Crystal record: CsRbAgCuTe2 (P-6m2)

CsRbAgCuTe2 was modelled from K2AgCuTe2 (P-6m2) by replacing K by Cs, then making a 2 + 2 superlattice of Cs and Rb (0001) planes.

The geometry is from HSE06 (VASP, 500 eV cutoff) under symmetry constraints. Single-point runs followed with TASK (GPAW). Values from r2SCAN (VASP) and the machine-learned potential PET-MAD-S 1.6 follow a separate relaxation.

Computing times, on virtual CPUs of a shared Intel Xeon server
Method | k-points | One run
HSE06 (VASP) | 3×3×1 | not given
r2SCAN (VASP) | 6×6×1 | not given
TASK (GPAW) | 6×6×1 | 9.2 min on 6 CPUs
TPSSh (VASP) | 3×3×1 | not given
PET-MAD-S 1.6 | n/a | under 1 s on 1 CPU
One run is the wall time to compute the 12-atom cell from scratch, at fixed geometry with those k-points, plus any analysis of its bands, orbitals and charges, which differs between methods. Semilocal runs correct the energies, forces and stresses of HSE06 (VASP) for a coarse k-mesh, and a single run's time leaves them out.

Spin-orbit coupling is left out of the properties listed below, though the crystal holds Te. TASK is a meta-GGA for band gaps, whose exchange depends strongly on the kinetic energy density, with LDA correlation. The HSE06 k-mesh is coarse, which can put its gap about 0.05 eV off.

The crystal is hexagonal (P-6m2). Its primitive cell in extended XYZ format, in Å:
12
Lattice="4.6991 0 0 -2.3495 4.0695 0 0 0 21.9735" pbc="T T T"
Rb 0 0 2.863
Rb 0 0 8.124
Cs 0 0 13.648
Cs 0 0 19.312
Cu 0 2.713 5.493
Cu 0 2.713 16.48
Ag 2.35 1.357 0.214
Ag 2.35 1.357 10.773
Te 2.35 1.357 5.493
Te 2.35 1.357 16.48
Te 0 2.713 0.199
Te 0 2.713 10.787

Property | HSE06 | r2SCAN | PET-MAD-S 1.6 | TASK
Band gap (eV) | 1.31 | 0.79 | n/a | 1.37
Formation energy (eV/atom) | −0.746 | −0.715 | −0.734 | n/a
Volume per atom (Å³) | 35.02 | 34.51 | 34.40 | n/a
Bulk modulus (GPa) | n/a | n/a | 27 | n/a
Harmonic-mean electron mass (m_e) | n/a | 0.119 | n/a | 0.157
Harmonic-mean hole mass (m_e) | n/a | 0.20 | n/a | 0.25

In HSE06 the gap is direct in this ordered cell; the valence edge is mainly Te p and Ag d; the conduction edge is mainly Te s and Cu s. LDA in the program Quantum ESPRESSO disagrees on the band gap, giving 0.19 eV. PBEsol in the program ABINIT disagrees on the band gap, giving 0.38 eV.

At 0 K, PET-MAD-S 1.6 finds no imaginary vibration in a supercell of 48 atoms.